Relaxed structures: C9H7N3

In C9H7N3, every N atom was replaced by P, As or Sb. Each began in the structure of C9H7N3, and the atoms and the lattice relaxed within its symmetry.

C9H7N3 (P-1), relaxed in r2SCAN+D3(BJ):
{"group": "P-1", "cell": {"a": 3.806, "b": 8.661, "c": 12.013, "alpha": 97.54, "beta": 90.73, "gamma": 98.22}, "sites": [["C", "2i", 0.1782, 0.0884, 0.1677], ["C", "2i", 0.3211, 0.3007, 0.7345], ["C", "2i", 0.3358, 0.6594, 0.0939], ["C", "2i", 0.3411, 0.7421, 0.5709], ["C", "2i", 0.3411, 0.6076, 0.622], ["C", "2i", 0.3808, 0.4331, 0.1894], ["C", "2i", 0.4663, 0.5927, 0.1843], ["C", "2i", 0.4735, 0.3482, 0.2734], ["C", "2i", 0.4755, 0.1321, 0.3564], ["H", "2i", 0.0599, 0.8644, 0.8537], ["H", "2i", 0.1058, 0.9706, 0.1893], ["H", "2i", 0.2187, 0.3678, 0.1191], ["H", "2i", 0.223, 0.7517, 0.4905], ["H", "2i", 0.2272, 0.4894, 0.5885], ["H", "2i", 0.3461, 0.0847, 0.0948], ["H", "2i", 0.4163, 0.009, 0.3653], ["N", "2i", 0.1423, 0.2115, 0.6697], ["N", "2i", 0.227, 0.7168, 0.0213], ["N", "2i", 0.366, 0.1858, 0.2639]]}

C9H7N3 (P-1), relaxed in rVV10:
{"group": "P-1", "cell": {"a": 3.803, "b": 8.676, "c": 11.985, "alpha": 97.25, "beta": 90.89, "gamma": 98.78}, "sites": [["C", "2i", 0.1814, 0.0845, 0.1662], ["C", "2i", 0.3187, 0.2989, 0.7332], ["C", "2i", 0.3368, 0.6614, 0.0934], ["C", "2i", 0.338, 0.7434, 0.5689], ["C", "2i", 0.3404, 0.6081, 0.6202], ["C", "2i", 0.3798, 0.4332, 0.1896], ["C", "2i", 0.4664, 0.5942, 0.1848], ["C", "2i", 0.4731, 0.3474, 0.2741], ["C", "2i", 0.4791, 0.1296, 0.3575], ["H", "2i", 0.0554, 0.8683, 0.8581], ["H", "2i", 0.1034, 0.9663, 0.1887], ["H", "2i", 0.2164, 0.3677, 0.1183], ["H", "2i", 0.2185, 0.7531, 0.4878], ["H", "2i", 0.2281, 0.4888, 0.5859], ["H", "2i", 0.3558, 0.08, 0.0941], ["H", "2i", 0.4217, 0.0055, 0.3665], ["N", "2i", 0.1374, 0.2088, 0.6676], ["N", "2i", 0.2292, 0.7196, 0.0196], ["N", "2i", 0.3671, 0.1834, 0.264]]}

C9H7N3 (P-1), relaxed in HSE06+D3(BJ):
{"group": "P-1", "cell": {"a": 3.875, "b": 8.689, "c": 12.09, "alpha": 96.78, "beta": 91.9, "gamma": 98.87}, "sites": [["C", "2i", 0.1787, 0.0907, 0.1681], ["C", "2i", 0.3192, 0.3009, 0.7345], ["C", "2i", 0.3383, 0.6599, 0.0936], ["C", "2i", 0.3433, 0.7428, 0.5715], ["C", "2i", 0.3452, 0.6082, 0.6221], ["C", "2i", 0.3789, 0.4347, 0.1901], ["C", "2i", 0.4659, 0.5932, 0.1847], ["C", "2i", 0.47, 0.3486, 0.2738], ["C", "2i", 0.4747, 0.1326, 0.3556], ["H", "2i", 0.0555, 0.8634, 0.8548], ["H", "2i", 0.1056, 0.9727, 0.1896], ["H", "2i", 0.2164, 0.37, 0.1199], ["H", "2i", 0.2247, 0.753, 0.4914], ["H", "2i", 0.2325, 0.4903, 0.5883], ["H", "2i", 0.343, 0.0877, 0.0967], ["H", "2i", 0.4173, 0.0094, 0.3642], ["N", "2i", 0.1396, 0.2129, 0.6703], ["N", "2i", 0.2335, 0.7165, 0.0204], ["N", "2i", 0.3645, 0.187, 0.2639]]}

C9H7P3 (P-1), relaxed in HSE06+D3(BJ):
{"group": "P-1", "cell": {"a": 4.021, "b": 9.268, "c": 13.501, "alpha": 96.94, "beta": 92.06, "gamma": 99.4}, "sites": [["C", "2i", 0.014, 0.6984, 0.278], ["C", "2i", 0.042, 0.4381, 0.2162], ["C", "2i", 0.0979, 0.5868, 0.2076], ["C", "2i", 0.1204, 0.6364, 0.7088], ["C", "2i", 0.2116, 0.5789, 0.6163], ["C", "2i", 0.2492, 0.6359, 0.1222], ["C", "2i", 0.3782, 0.685, 0.5593], ["C", "2i", 0.4246, 0.827, 0.6055], ["C", "2i", 0.446, 0.9255, 0.8237], ["H", "2i", 0.1276, 0.3702, 0.1543], ["H", "2i", 0.1478, 0.4634, 0.588], ["H", "2i", 0.2879, 0.9285, 0.8875], ["H", "2i", 0.341, 0.1286, 0.1608], ["H", "2i", 0.4542, 0.6553, 0.4845], ["H", "2i", 0.458, 0.0778, 0.427], ["H", "2i", 0.4626, 0.9612, 0.1888], ["P", "2i", 0.0665, 0.1733, 0.6475], ["P", "2i", 0.1899, 0.8336, 0.7129], ["P", "2i", 0.4158, 0.6874, 0.0283]]}

C9H7As3 (P-1), relaxed in rVV10:
{"group": "P-1", "cell": {"a": 4.139, "b": 9.595, "c": 13.51, "alpha": 99.17, "beta": 95.9, "gamma": 100.13}, "sites": [["As", "2i", 0.0778, 0.165, 0.6356], ["As", "2i", 0.2076, 0.8475, 0.721], ["As", "2i", 0.4066, 0.6864, 0.0346], ["C", "2i", 0.0082, 0.6943, 0.2859], ["C", "2i", 0.0346, 0.437, 0.2211], ["C", "2i", 0.0896, 0.5847, 0.2158], ["C", "2i", 0.1306, 0.635, 0.7095], ["C", "2i", 0.2298, 0.578, 0.6192], ["C", "2i", 0.2343, 0.6329, 0.1339], ["C", "2i", 0.397, 0.6779, 0.5639], ["C", "2i", 0.4524, 0.8205, 0.6067], ["C", "2i", 0.4527, 0.077, 0.1566], ["H", "2i", 0.1236, 0.3711, 0.16], ["H", "2i", 0.1725, 0.4631, 0.5895], ["H", "2i", 0.2935, 0.1541, 0.1444], ["H", "2i", 0.307, 0.9755, 0.1685], ["H", "2i", 0.4126, 0.9437, 0.9083], ["H", "2i", 0.4366, 0.0923, 0.4291], ["H", "2i", 0.4705, 0.6404, 0.4905]]}

C9H7As3 (P-1), relaxed in HSE06+D3(BJ):
{"group": "P-1", "cell": {"a": 4.155, "b": 9.542, "c": 13.483, "alpha": 99.05, "beta": 94.57, "gamma": 100.82}, "sites": [["As", "2i", 0.0769, 0.1665, 0.6384], ["As", "2i", 0.1791, 0.841, 0.7174], ["As", "2i", 0.4143, 0.6861, 0.0328], ["C", "2i", 0.0119, 0.6967, 0.2839], ["C", "2i", 0.0472, 0.4413, 0.221], ["C", "2i", 0.0966, 0.5872, 0.2143], ["C", "2i", 0.1144, 0.6321, 0.7081], ["C", "2i", 0.2158, 0.5754, 0.6187], ["C", "2i", 0.2422, 0.6349, 0.1315], ["C", "2i", 0.3796, 0.6768, 0.5625], ["C", "2i", 0.4245, 0.8185, 0.6045], ["C", "2i", 0.4994, 0.077, 0.1637], ["H", "2i", 0.1382, 0.3761, 0.1604], ["H", "2i", 0.1657, 0.4602, 0.5906], ["H", "2i", 0.3325, 0.1488, 0.1506], ["H", "2i", 0.363, 0.9737, 0.1767], ["H", "2i", 0.3638, 0.9418, 0.901], ["H", "2i", 0.4589, 0.6407, 0.4898], ["H", "2i", 0.4638, 0.0932, 0.4309]]}

C9H7Sb3 (P-1), relaxed in rVV10:
{"group": "P-1", "cell": {"a": 3.548, "b": 9.525, "c": 14.817, "alpha": 99.77, "beta": 90.95, "gamma": 91.71}, "sites": [["C", "2i", 0.0056, 0.6658, 0.2331], ["C", "2i", 0.0112, 0.5253, 0.1978], ["C", "2i", 0.0203, 0.624, 0.132], ["C", "2i", 0.0387, 0.3817, 0.2092], ["C", "2i", 0.0647, 0.6715, 0.7139], ["C", "2i", 0.2173, 0.5991, 0.6314], ["C", "2i", 0.2275, 0.9814, 0.8402], ["C", "2i", 0.4013, 0.6787, 0.5744], ["C", "2i", 0.4635, 0.8297, 0.602], ["H", "2i", 0.0176, 0.9856, 0.1184], ["H", "2i", 0.1506, 0.3099, 0.1508], ["H", "2i", 0.1891, 0.4828, 0.6124], ["H", "2i", 0.3758, 0.8987, 0.8685], ["H", "2i", 0.4103, 0.0751, 0.8368], ["H", "2i", 0.4814, 0.1053, 0.451], ["H", "2i", 0.4866, 0.3728, 0.4906], ["Sb", "2i", 0.0214, 0.8983, 0.6973], ["Sb", "2i", 0.0299, 0.8097, 0.3593], ["Sb", "2i", 0.4898, 0.3489, 0.9624]]}
